Relaxed structures: CaPt2AlGe

The amount of Pb in CaPt2AlGe was varied, by putting it in place of one Al atom in cells of 50 and 20 atoms. In each cell the atoms and the lattice relaxed.

CaPt2AlGe (P4/nmm), relaxed in PBEsol:
{"group": "P4/nmm", "origin": 2, "cell": {"a": 4.093, "c": 10.862}, "sites": [["Al", "2b", 0.25, 0.75, 0.5], ["Ca", "2c", 0.25, 0.25, 0.7542], ["Ge", "2c", 0.25, 0.25, 0.1364], ["Pt", "2a", 0.25, 0.75, 0], ["Pt", "2c", 0.25, 0.25, 0.3641]]}

CaPt2AlGe (P4/nmm), relaxed in r2SCAN+SOC:
{"group": "P4/nmm", "origin": 2, "cell": {"a": 4.135, "c": 10.783}, "sites": [["Al", "2b", 0.25, 0.75, 0.5], ["Ca", "2c", 0.25, 0.25, 0.7536], ["Ge", "2c", 0.25, 0.25, 0.135], ["Pt", "2a", 0.25, 0.75, 0], ["Pt", "2c", 0.25, 0.25, 0.3652]]}

CaPt2AlGe (P4/nmm), relaxed in HSE06:
{"group": "P4/nmm", "origin": 2, "cell": {"a": 4.18, "c": 10.65}, "sites": [["Al", "2b", 0.25, 0.75, 0.5], ["Ca", "2c", 0.25, 0.25, 0.7541], ["Ge", "2c", 0.25, 0.25, 0.1323], ["Pt", "2a", 0.25, 0.75, 0], ["Pt", "2c", 0.25, 0.25, 0.3654]]}

CaPt2AlGe (P4/nmm), relaxed in HSE12:
{"group": "P4/nmm", "origin": 2, "cell": {"a": 4.17, "c": 10.658}, "sites": [["Al", "2b", 0.25, 0.75, 0.5], ["Ca", "2c", 0.25, 0.25, 0.7538], ["Ge", "2c", 0.25, 0.25, 0.1323], ["Pt", "2a", 0.25, 0.75, 0], ["Pt", "2c", 0.25, 0.25, 0.365]]}

Pb substituting for Al in CaPt2AlGe (P4/nmm), 10% Pb, relaxed in r2SCAN:
{"group": "P-4", "cell": {"a": 9.408, "c": 10.649}, "sites": [["Al", "1d", 0.5, 0.5, 0.5], ["Al", "4h", 0.103, 0.3059, 0.4997], ["Al", "4h", 0.2019, 0.5961, 0.4982], ["Ca", "2g", 0, 0.5, 0.7558], ["Ca", "4h", 0.0999, 0.7997, 0.2431], ["Ca", "4h", 0.3016, 0.3993, 0.244], ["Ge", "2g", 0, 0.5, 0.1318], ["Ge", "4h", 0.1005, 0.7988, 0.8702], ["Ge", "4h", 0.2996, 0.4, 0.8691], ["Pb", "1b", 0, 0, 0.5], ["Pt", "1a", 0, 0, 0], ["Pt", "1c", 0.5, 0.5, 0], ["Pt", "2g", 0, 0.5, 0.3643], ["Pt", "4h", 0.1, 0.3005, 0.0002], ["Pt", "4h", 0.1077, 0.7834, 0.6395], ["Pt", "4h", 0.2004, 0.5995, 0.0021], ["Pt", "4h", 0.3022, 0.3987, 0.6356]]}

Pb substituting for Al in CaPt2AlGe (P4/nmm), 10% Pb, relaxed in PBEsol:
{"group": "P-4", "cell": {"a": 9.314, "c": 10.695}, "sites": [["Al", "1d", 0.5, 0.5, 0.5], ["Al", "4h", 0.1023, 0.3056, 0.4996], ["Al", "4h", 0.2022, 0.5965, 0.4971], ["Ca", "2g", 0, 0.5, 0.7557], ["Ca", "4h", 0.0999, 0.8001, 0.2432], ["Ca", "4h", 0.3015, 0.3999, 0.2441], ["Ge", "2g", 0, 0.5, 0.1332], ["Ge", "4h", 0.1005, 0.7989, 0.8685], ["Ge", "4h", 0.2996, 0.4002, 0.8674], ["Pb", "1b", 0, 0, 0.5], ["Pt", "1a", 0, 0, 0], ["Pt", "1c", 0.5, 0.5, 0], ["Pt", "2g", 0, 0.5, 0.363], ["Pt", "4h", 0.1001, 0.3005, 0.0001], ["Pt", "4h", 0.1081, 0.7833, 0.6403], ["Pt", "4h", 0.2004, 0.5997, 0.0018], ["Pt", "4h", 0.3014, 0.3997, 0.6364]]}

Pb substituting for Al in CaPt2AlGe (P4/nmm), 10% Pb, relaxed in r2SCAN+SOC:
{"group": "P-4", "cell": {"a": 9.337, "c": 10.736}, "sites": [["Al", "1d", 0.5, 0.5, 0.5], ["Al", "4h", 0.1027, 0.3059, 0.4996], ["Al", "4h", 0.2019, 0.5964, 0.4982], ["Ca", "2g", 0, 0.5, 0.7552], ["Ca", "4h", 0.0997, 0.8001, 0.244], ["Ca", "4h", 0.3017, 0.3995, 0.2448], ["Ge", "2g", 0, 0.5, 0.1339], ["Ge", "4h", 0.1008, 0.7984, 0.868], ["Ge", "4h", 0.2996, 0.3998, 0.8667], ["Pb", "1b", 0, 0, 0.5], ["Pt", "1a", 0, 0, 0], ["Pt", "1c", 0.5, 0.5, 0], ["Pt", "2g", 0, 0.5, 0.364], ["Pt", "4h", 0.0998, 0.3003, 0.0001], ["Pt", "4h", 0.1076, 0.784, 0.6398], ["Pt", "4h", 0.2006, 0.5991, 0.0019], ["Pt", "4h", 0.3019, 0.3986, 0.6357]]}

Pb substituting for Al in CaPt2AlGe (P4/nmm), 10% Pb, relaxed in HSE06:
{"group": "P-4", "cell": {"a": 9.42, "c": 10.643}, "sites": [["Al", "1d", 0.5, 0.5, 0.5], ["Al", "4h", 0.1029, 0.3053, 0.4996], ["Al", "4h", 0.2017, 0.5963, 0.4988], ["Ca", "2g", 0, 0.5, 0.7558], ["Ca", "4h", 0.0997, 0.8002, 0.2434], ["Ca", "4h", 0.3016, 0.3994, 0.2443], ["Ge", "2g", 0, 0.5, 0.1311], ["Ge", "4h", 0.1013, 0.7989, 0.8713], ["Ge", "4h", 0.2988, 0.4003, 0.8699], ["Pb", "1b", 0, 0, 0.5], ["Pt", "1a", 0, 0, 0], ["Pt", "1c", 0.5, 0.5, 0], ["Pt", "2g", 0, 0.5, 0.3644], ["Pt", "4h", 0.0988, 0.3009, 0.9999], ["Pt", "4h", 0.1072, 0.784, 0.6401], ["Pt", "4h", 0.2013, 0.5998, 0.0029], ["Pt", "4h", 0.3022, 0.3982, 0.6359]]}

Pb substituting for Al in CaPt2AlGe (P4/nmm), 10% Pb, relaxed in HSE12:
{"group": "P-4", "cell": {"a": 9.403, "c": 10.643}, "sites": [["Al", "1d", 0.5, 0.5, 0.5], ["Al", "4h", 0.103, 0.305, 0.4996], ["Al", "4h", 0.2016, 0.5963, 0.4991], ["Ca", "2g", 0, 0.5, 0.7557], ["Ca", "4h", 0.0996, 0.8005, 0.2436], ["Ca", "4h", 0.3016, 0.3995, 0.2445], ["Ge", "2g", 0, 0.5, 0.1311], ["Ge", "4h", 0.1017, 0.7992, 0.8716], ["Ge", "4h", 0.2982, 0.4005, 0.87], ["Pb", "1b", 0, 0, 0.5], ["Pt", "1a", 0, 0, 0], ["Pt", "1c", 0.5, 0.5, 0], ["Pt", "2g", 0, 0.5, 0.3642], ["Pt", "4h", 0.098, 0.3014, 0.9998], ["Pt", "4h", 0.107, 0.7843, 0.6406], ["Pt", "4h", 0.202, 0.6002, 0.0034], ["Pt", "4h", 0.3023, 0.3978, 0.6363]]}

Pb substituting for Al in CaPt2AlGe (P4/nmm), 25% Pb, relaxed in r2SCAN:
{"group": "I-42m", "cell": {"a": 5.998, "c": 21.359}, "sites": [["Al", "2b", 0, 0, 0.5], ["Al", "4c", 0, 0.5, 0], ["Ca", "8i", 0.2486, 0.2486, 0.6296], ["Ge", "8i", 0.2455, 0.2455, 0.314], ["Pb", "2a", 0, 0, 0], ["Pt", "4d", 0, 0.5, 0.25], ["Pt", "4e", 0, 0, 0.2463], ["Pt", "8i", 0.2323, 0.2323, 0.4294]]}

Pb substituting for Al in CaPt2AlGe (P4/nmm), 25% Pb, relaxed in PBEsol:
{"group": "I-42m", "cell": {"a": 5.951, "c": 21.388}, "sites": [["Al", "2b", 0, 0, 0.5], ["Al", "4c", 0, 0.5, 0], ["Ca", "8i", 0.2494, 0.2494, 0.6296], ["Ge", "8i", 0.2449, 0.2449, 0.3144], ["Pb", "2a", 0, 0, 0], ["Pt", "4d", 0, 0.5, 0.25], ["Pt", "4e", 0, 0, 0.2461], ["Pt", "8i", 0.2319, 0.2319, 0.429]]}

Pb substituting for Al in CaPt2AlGe (P4/nmm), 25% Pb, relaxed in r2SCAN+SOC:
{"group": "I-42m", "cell": {"a": 5.984, "c": 21.361}, "sites": [["Al", "2b", 0, 0, 0.5], ["Al", "4c", 0, 0.5, 0], ["Ca", "8i", 0.2488, 0.2488, 0.6293], ["Ge", "8i", 0.2451, 0.2451, 0.3144], ["Pb", "2a", 0, 0, 0], ["Pt", "4d", 0, 0.5, 0.25], ["Pt", "4e", 0, 0, 0.246], ["Pt", "8i", 0.233, 0.233, 0.4295]]}

Pb substituting for Al in CaPt2AlGe (P4/nmm), 25% Pb, relaxed in HSE06:
{"group": "I-42m", "cell": {"a": 5.996, "c": 21.386}, "sites": [["Al", "2b", 0, 0, 0.5], ["Al", "4c", 0, 0.5, 0], ["Ca", "8i", 0.2491, 0.2491, 0.6293], ["Ge", "8i", 0.2443, 0.2443, 0.3138], ["Pb", "2a", 0, 0, 0], ["Pt", "4d", 0, 0.5, 0.25], ["Pt", "4e", 0, 0, 0.2454], ["Pt", "8i", 0.2326, 0.2326, 0.4293]]}

Pb substituting for Al in CaPt2AlGe (P4/nmm), 25% Pb, relaxed in HSE12:
{"group": "I-42m", "cell": {"a": 5.987, "c": 21.382}, "sites": [["Al", "2b", 0, 0, 0.5], ["Al", "4c", 0, 0.5, 0], ["Ca", "8i", 0.2492, 0.2492, 0.6292], ["Ge", "8i", 0.2438, 0.2438, 0.3137], ["Pb", "2a", 0, 0, 0], ["Pt", "4d", 0, 0.5, 0.25], ["Pt", "4e", 0, 0, 0.2451], ["Pt", "8i", 0.2328, 0.2328, 0.4291]]}
